Relaxed structures: SrCaC2O6

Biaxial strain was applied to SrCaC2O6 in the (001) plane. Positive strain is tensile. The atoms and the rest of the lattice relaxed, so that the only stress is the imposed one.

SrCaC2O6 (Pmc21), +0.75% biaxial strain in the (001) plane, relaxed in r2SCAN (VASP):
{"group": "Pmc2_1", "cell": {"a": 5.303, "b": 6.455, "c": 7.279}, "sites": [["C", "2a", 0, 0.4129, 0.8385], ["C", "2b", 0.5, 0.0342, 0.5763], ["Ca", "2b", 0.5, 0.4774, 0.551], ["O", "2a", 0, 0.2414, 0.9223], ["O", "2b", 0.5, 0.1545, 0.1328], ["O", "4c", 0.2095, 0.4923, 0.2972], ["O", "4c", 0.2898, 0.1336, 0.5519], ["Sr", "2a", 0, 0.113, 0.2548]]}

SrCaC2O6 (Pmc21), +0.75% biaxial strain in the (001) plane, relaxed in PBE (VASP):
{"group": "Pmc2_1", "cell": {"a": 5.365, "b": 6.528, "c": 7.363}, "sites": [["C", "2a", 0, 0.4131, 0.84], ["C", "2b", 0.5, 0.0315, 0.5748], ["Ca", "2b", 0.5, 0.4731, 0.5537], ["O", "2a", 0, 0.2408, 0.9203], ["O", "2b", 0.5, 0.1565, 0.1296], ["O", "4c", 0.2087, 0.4916, 0.3001], ["O", "4c", 0.2912, 0.131, 0.5512], ["Sr", "2a", 0, 0.1126, 0.253]]}

SrCaC2O6 (Pmc21), +1.5% biaxial strain in the (001) plane, relaxed in r2SCAN (VASP):
{"group": "Pmc2_1", "cell": {"a": 5.342, "b": 6.503, "c": 7.215}, "sites": [["C", "2a", 0, 0.4124, 0.8388], ["C", "2b", 0.5, 0.0305, 0.5759], ["Ca", "2b", 0.5, 0.4722, 0.5526], ["O", "2a", 0, 0.2402, 0.9197], ["O", "2b", 0.5, 0.1575, 0.1303], ["O", "4c", 0.2081, 0.4922, 0.2987], ["O", "4c", 0.2914, 0.1301, 0.5524], ["Sr", "2a", 0, 0.1141, 0.2546]]}

SrCaC2O6 (Pmc21), +1.5% biaxial strain in the (001) plane, relaxed in PBE (VASP):
{"group": "Pmc2_1", "cell": {"a": 5.405, "b": 6.576, "c": 7.303}, "sites": [["C", "2a", 0, 0.4131, 0.8404], ["C", "2b", 0.5, 0.0284, 0.5742], ["Ca", "2b", 0.5, 0.4685, 0.5552], ["O", "2a", 0, 0.2404, 0.9182], ["O", "2b", 0.5, 0.1588, 0.1272], ["O", "4c", 0.2073, 0.4913, 0.3015], ["O", "4c", 0.2927, 0.128, 0.5515], ["Sr", "2a", 0, 0.1134, 0.2528]]}

SrCaC2O6 (Pmc21), +2.25% biaxial strain in the (001) plane, relaxed in r2SCAN (VASP):
{"group": "Pmc2_1", "cell": {"a": 5.382, "b": 6.551, "c": 7.153}, "sites": [["C", "2a", 0, 0.4122, 0.8393], ["C", "2b", 0.5, 0.0269, 0.5752], ["Ca", "2b", 0.5, 0.4671, 0.5543], ["O", "2a", 0, 0.2394, 0.9172], ["O", "2b", 0.5, 0.1605, 0.1276], ["O", "4c", 0.2067, 0.492, 0.3003], ["O", "4c", 0.293, 0.1266, 0.5526], ["Sr", "2a", 0, 0.1152, 0.2545]]}

SrCaC2O6 (Pmc21), +2.25% biaxial strain in the (001) plane, relaxed in PBE (VASP):
{"group": "Pmc2_1", "cell": {"a": 5.445, "b": 6.625, "c": 7.244}, "sites": [["C", "2a", 0, 0.4131, 0.8408], ["C", "2b", 0.5, 0.0252, 0.5737], ["Ca", "2b", 0.5, 0.4636, 0.5567], ["O", "2a", 0, 0.2401, 0.9159], ["O", "2b", 0.5, 0.1611, 0.125], ["O", "4c", 0.2059, 0.491, 0.303], ["O", "4c", 0.2943, 0.1249, 0.5517], ["Sr", "2a", 0, 0.1142, 0.2525]]}

SrCaC2O6 (Pmc21), +2.25% biaxial strain in the (001) plane, other dimensions held, relaxed in r2SCAN (VASP):
{"group": "Pmc2_1", "cell": {"a": 5.382, "b": 6.551, "c": 7.342}, "sites": [["C", "2a", 0, 0.4133, 0.84], ["C", "2b", 0.5, 0.0298, 0.5747], ["Ca", "2b", 0.5, 0.4714, 0.5545], ["O", "2a", 0, 0.242, 0.9195], ["O", "2b", 0.5, 0.1569, 0.1289], ["O", "4c", 0.2072, 0.492, 0.3005], ["O", "4c", 0.2927, 0.1286, 0.5513], ["Sr", "2a", 0, 0.113, 0.253]]}

SrCaC2O6 (Pmc21), +2.25% biaxial strain in the (001) plane, other dimensions held, relaxed in PBE (VASP):
{"group": "Pmc2_1", "cell": {"a": 5.445, "b": 6.625, "c": 7.425}, "sites": [["C", "2a", 0, 0.4142, 0.8413], ["C", "2b", 0.5, 0.0277, 0.5735], ["Ca", "2b", 0.5, 0.4673, 0.5566], ["O", "2a", 0, 0.2423, 0.9177], ["O", "2b", 0.5, 0.1582, 0.1262], ["O", "4c", 0.2063, 0.4909, 0.3031], ["O", "4c", 0.294, 0.1266, 0.5509], ["Sr", "2a", 0, 0.1124, 0.2507]]}
